Relaxed structures from a DFT study of ZnO (P63mc) with Sb on 1.39% of the Zn sites (5.9×10²⁰ cm⁻³); periodic array of neutral dopants, at the undoped r2SCAN lattice

They can include metastable forms, forms that only their symmetry keeps from distorting, and reference structures, such as a clean host or a free molecule. Many lattices were held, and may come from another functional.

A doped cell (72 O, 1 Sb and 71 Zn atoms), relaxed in r2SCAN on the undoped crystal's lattice:
144
Lattice="-9.7064 -5.604 0 -9.7064 5.604 0 0 0 -15.6349" pbc="T T T"
Sb -1.618 -0.934 -15.538
O -12.925 -3.741 -13.668
O -9.723 -3.741 -13.668
O -6.482 -3.742 -13.666
O -14.56 -0.934 -13.67
O -11.324 -0.921 -13.666
O -8.089 -0.934 -13.67
O -4.841 -0.946 -13.668
O -12.946 1.885 -13.668
O -9.702 1.885 -13.668
O -6.46 1.862 -13.666
O -8.101 4.658 -13.668
O -1.618 -0.934 -13.304
Zn -8.097 -4.675 -13.02
Zn -12.941 -1.859 -13.029
Zn -9.707 -1.859 -13.029
Zn -6.478 -1.873 -13.029
Zn -14.568 0.93 -13.029
Zn -11.324 0.944 -13.02
Zn -8.081 0.93 -13.029
Zn -4.845 0.929 -13.02
Zn -6.464 3.731 -13.029
Zn -11.324 -4.596 -12.902
Zn -3.3 -1.905 -12.902
Zn -9.642 3.699 -12.902
O -8.091 -4.671 -11.052
O -16.178 -1.866 -11.061
O -12.944 -1.869 -11.061
O -9.705 -1.869 -11.061
O -6.471 -1.866 -11.061
O -14.558 0.933 -11.061
O -11.324 0.937 -11.052
O -8.091 0.933 -11.061
O -4.851 0.933 -11.052
O -11.324 -4.642 -10.957
O -3.26 -1.882 -10.957
O -9.682 3.722 -10.957
Zn -12.964 -3.719 -10.383
Zn -9.684 -3.719 -10.383
Zn -6.467 -3.734 -10.43
Zn -17.77 -0.923 -10.383
Zn -14.56 -0.934 -10.428
Zn -11.324 -0.939 -10.43
Zn -8.089 -0.934 -10.428
Zn -4.879 -0.923 -10.383
Zn -1.618 -0.934 -10.4
Zn -12.945 1.84 -10.383
Zn -9.703 1.84 -10.383
Zn -6.475 1.87 -10.43
O -6.47 -3.735 -8.457
O -14.56 -0.934 -8.455
O -11.324 -0.935 -8.457
O -8.089 -0.934 -8.455
O -6.472 1.869 -8.457
O -12.949 -3.729 -8.416
O -9.699 -3.729 -8.416
O -17.785 -0.931 -8.416
O -4.863 -0.931 -8.416
O -1.618 -0.934 -8.415
O -12.945 1.858 -8.416
O -9.704 1.858 -8.416
Zn -11.324 -4.663 -7.816
Zn -8.078 -4.664 -7.813
Zn -12.941 -1.853 -7.818
Zn -9.707 -1.853 -7.818
Zn -6.483 -1.876 -7.818
Zn -3.241 -1.871 -7.816
Zn -14.573 0.927 -7.818
Zn -11.324 0.922 -7.813
Zn -8.076 0.927 -7.818
Zn -4.863 0.94 -7.813
Zn -9.701 3.733 -7.816
Zn -6.458 3.728 -7.818
O -11.324 -4.661 -5.826
O -8.081 -4.666 -5.838
O -12.941 -1.856 -5.842
O -9.707 -1.856 -5.842
O -6.481 -1.874 -5.842
O -3.243 -1.872 -5.826
O -14.57 0.929 -5.842
O -11.324 0.926 -5.838
O -8.078 0.929 -5.842
O -4.86 0.938 -5.838
O -9.699 3.732 -5.826
O -6.461 3.73 -5.842
Zn -1.618 -0.934 -5.257
Zn -12.955 -3.723 -5.244
Zn -9.693 -3.723 -5.244
Zn -6.468 -3.734 -5.212
Zn -17.777 -0.929 -5.244
Zn -14.56 -0.934 -5.217
Zn -11.324 -0.937 -5.212
Zn -8.089 -0.934 -5.217
Zn -4.871 -0.929 -5.244
Zn -12.947 1.85 -5.244
Zn -9.702 1.85 -5.244
Zn -6.474 1.87 -5.212
O -12.961 -3.724 -3.255
O -9.687 -3.724 -3.255
O -17.775 -0.923 -3.255
O -4.874 -0.923 -3.255
O -12.943 1.845 -3.255
O -9.705 1.845 -3.255
O -6.468 -3.735 -3.233
O -14.56 -0.934 -3.238
O -11.324 -0.937 -3.233
O -8.089 -0.934 -3.238
O -1.618 -0.934 -3.245
O -6.473 1.869 -3.233
Zn -11.324 -4.638 -2.751
Zn -3.263 -1.884 -2.751
Zn -9.679 3.72 -2.751
Zn -8.084 -4.667 -2.625
Zn -16.17 -1.87 -2.624
Zn -12.944 -1.86 -2.624
Zn -9.704 -1.86 -2.624
Zn -6.479 -1.87 -2.624
Zn -14.565 0.928 -2.624
Zn -11.324 0.929 -2.625
Zn -8.083 0.928 -2.624
Zn -4.858 0.937 -2.625
O -11.324 -4.615 -0.724
O -3.283 -1.895 -0.724
O -9.659 3.709 -0.724
O -8.109 -4.681 -0.636
O -6.484 -1.882 -0.64
O -12.937 -1.85 -0.64
O -9.712 -1.85 -0.64
O -14.578 0.929 -0.64
O -8.07 0.929 -0.64
O -4.833 0.923 -0.636
O -11.324 0.957 -0.636
O -6.458 3.722 -0.64
Zn -12.976 -3.684 0.001
Zn -9.672 -3.684 0.001
Zn -6.485 -3.744 -0.005
Zn -17.733 -0.931 0.001
Zn -14.56 -0.934 -0.007
Zn -11.324 -0.917 -0.005
Zn -8.089 -0.934 -0.007
Zn -4.916 -0.931 0.001
Zn -12.97 1.812 0.001
Zn -9.678 1.812 0.001
Zn -6.457 1.86 -0.005

A doped cell (72 O, 1 Sb and 71 Zn atoms), relaxed in r2SCAN on the undoped crystal's lattice:
144
Lattice="-9.7064 -5.604 0 -9.7064 5.604 0 0 0 -15.6349" pbc="T T T"
Zn -9.634 -3.636 -15.633
Zn -17.79 -0.906 -15.616
Zn -12.99 1.755 -15.631
Zn -9.727 1.851 -15.615
Sb -1.838 -0.802 -15.548
O -12.9 -3.757 -13.679
O -9.697 -3.746 -13.666
O -4.815 -0.96 -13.678
O -14.545 -0.948 -13.668
O -11.311 -0.939 -13.667
O -8.07 -0.942 -13.669
O -16.168 1.858 -13.667
O -12.929 1.863 -13.665
O -9.686 1.857 -13.655
O -6.442 1.851 -13.663
O -8.072 4.657 -13.656
O -11.242 4.619 -13.429
Zn -12.927 -1.876 -13.033
Zn -9.69 -1.865 -13.027
Zn -6.456 -1.878 -13.033
Zn -17.779 0.927 -13.015
Zn -14.555 0.916 -13.026
Zn -11.311 0.922 -13.014
Zn -8.06 0.917 -13.022
Zn -4.824 0.917 -13.034
Zn -6.444 3.718 -13.022
Zn -11.295 -4.627 -12.933
Zn -12.967 3.686 -12.932
Zn -9.592 3.668 -12.91
O -12.932 -1.88 -11.063
O -9.694 -1.877 -11.058
O -6.456 -1.872 -11.063
O -14.546 0.927 -11.057
O -8.078 0.926 -11.055
O -4.838 0.925 -11.063
O -6.46 3.729 -11.055
O -11.312 -4.669 -10.992
O -17.786 0.925 -11.047
O -11.312 0.929 -11.047
O -12.938 3.723 -10.991
O -9.671 3.715 -10.965
Zn -9.68 -3.732 -10.392
Zn -17.759 -0.932 -10.38
Zn -14.547 -0.943 -10.426
Zn -11.315 -0.946 -10.428
Zn -8.075 -0.942 -10.425
Zn -4.857 -0.932 -10.398
Zn -12.932 1.842 -10.391
Zn -9.691 1.835 -10.38
Zn -16.163 1.865 -10.428
Zn -6.459 1.86 -10.424
Zn -3.24 1.869 -10.398
Zn -11.304 4.657 -10.391
O -14.562 -0.94 -8.453
O -11.323 -0.935 -8.456
O -8.084 -0.929 -8.453
O -16.176 1.868 -8.456
O -6.47 1.867 -8.451
O -12.943 -3.734 -8.43
O -9.698 -3.734 -8.423
O -17.787 -0.937 -8.415
O -4.855 -0.936 -8.43
O -12.94 1.859 -8.422
O -9.701 1.861 -8.414
O -11.32 4.667 -8.413
Zn -11.322 -4.666 -7.814
Zn -12.941 -1.859 -7.824
Zn -9.703 -1.855 -7.827
Zn -6.478 -1.874 -7.823
Zn -17.783 0.933 -7.811
Zn -14.569 0.924 -7.826
Zn -11.318 0.923 -7.81
Zn -8.077 0.931 -7.806
Zn -4.858 0.936 -7.821
Zn -12.944 3.731 -7.813
Zn -9.699 3.731 -7.8
Zn -6.463 3.727 -7.807
O -9.71 -1.849 -5.852
O -14.577 0.928 -5.851
O -11.329 -4.657 -5.827
O -12.95 -1.851 -5.847
O -6.489 -1.869 -5.847
O -3.249 -1.87 -5.826
O -17.789 0.928 -5.836
O -11.316 0.932 -5.835
O -8.094 0.944 -5.829
O -4.868 0.942 -5.846
O -9.713 3.74 -5.813
O -6.481 3.735 -5.829
Zn -9.691 -3.717 -5.261
Zn -12.951 1.846 -5.258
Zn -12.963 -3.718 -5.249
Zn -6.473 -3.731 -5.22
Zn -17.797 -0.931 -5.207
Zn -14.572 -0.932 -5.22
Zn -11.329 -0.935 -5.22
Zn -8.096 -0.924 -5.22
Zn -4.878 -0.925 -5.247
Zn -1.631 -0.926 -5.242
Zn -9.711 1.869 -5.206
Zn -6.478 1.872 -5.207
O -12.975 -3.711 -3.264
O -9.674 -3.701 -3.281
O -4.888 -0.917 -3.262
O -12.955 1.826 -3.278
O -6.477 -3.725 -3.24
O -14.588 -0.936 -3.24
O -11.335 -0.933 -3.24
O -8.1 -0.907 -3.24
O -1.655 -0.911 -3.229
O -9.726 1.891 -3.208
O -6.482 1.875 -3.227
O -8.118 4.676 -3.209
Zn -11.318 -4.6 -2.765
Zn -12.996 3.698 -2.761
Zn -9.741 3.757 -2.661
Zn -8.091 -4.653 -2.622
Zn -6.496 -1.859 -2.632
Zn -12.961 -1.849 -2.631
Zn -9.71 -1.848 -2.628
Zn -14.579 0.929 -2.627
Zn -11.339 0.928 -2.621
Zn -4.862 0.941 -2.628
Zn -8.099 0.95 -2.615
Zn -6.489 3.738 -2.615
O -11.253 -4.48 -0.772
O -13.061 3.585 -0.765
O -8.1 -4.67 -0.637
O -6.51 -1.864 -0.646
O -12.965 -1.832 -0.646
O -9.7 -1.806 -0.648
O -14.61 0.901 -0.647
O -11.328 0.945 -0.636
O -4.833 0.924 -0.636
O -8.105 0.987 -0.63
O -6.525 3.725 -0.63
O -9.871 3.832 -0.574
Zn -12.958 -3.67 -0.019
Zn -6.482 -3.728 -0.007
Zn -14.605 -0.951 -0.006
Zn -11.335 -0.928 -0.008
Zn -8.094 -0.885 -0.006
Zn -4.917 -0.949 -0.018
Zn -6.458 1.862 -0.001
